PtCuAl3 (Imm2)

PtCuAl3 was derived from NiCuAl3 (Imm2; itself made from Al by substitution) by replacing Ni by Pt.

Structure relaxed by r2SCAN in the program VASP. Relaxed separately: the machine-learned potential PET-OMat-S.

Computing times, on virtual CPUs of a shared AMD EPYC server
Method | k-points | One run
r2SCAN (VASP) | 12×12×12 | not given
r2SCAN (GPAW) | 12×12×12 | 18 min on 8 CPUs
M11-L (VASP) | 12×12×12 | not given
rSCAN (VASP) | 12×12×12 | not given
PET-OMat-S | n/a | under 1 s on 1 CPU
One run is the wall time to compute the 5-atom cell from scratch, at fixed geometry with those k-points, plus any analysis of its bands, orbitals and charges, which differs between methods.

A machine-learned potential finds that this structure, once disturbed, distorts and gains at least 17 meV per atom. The density of states is a broadened average over interpolated bands, and can be 20% or more from the value at the Fermi level itself.

The crystal is orthorhombic (Imm2). Its primitive cell in extended XYZ format, in Å:
5
Lattice="-3.1077 0 0 0 3.4115 0 1.5538 -1.7057 -6.7253" pbc="T T T"
Al -1.554 1.706 -1.358
Al -1.554 1.706 -3.948
Al 0 0 -5.411
Pt -1.554 1.706 -6.668
Cu 0 0 -2.79

Method | Formation energy (eV/atom) | Volume per atom (Å³) | Bulk modulus (GPa) | Density of states at E_F (states/eV per atom)
r2SCAN | −0.482 | 14.26 | n/a | 0.23
PET-OMat-S | −0.452 | 14.64 | 122 | n/a

It has no band gap in r2SCAN. The force field EAM has no result, as it relaxes the crystal to another structure.

At 0 K, PET-OMat-S finds it unstable, with imaginary vibration in a supercell of 40 atoms (down to 35i cm⁻¹).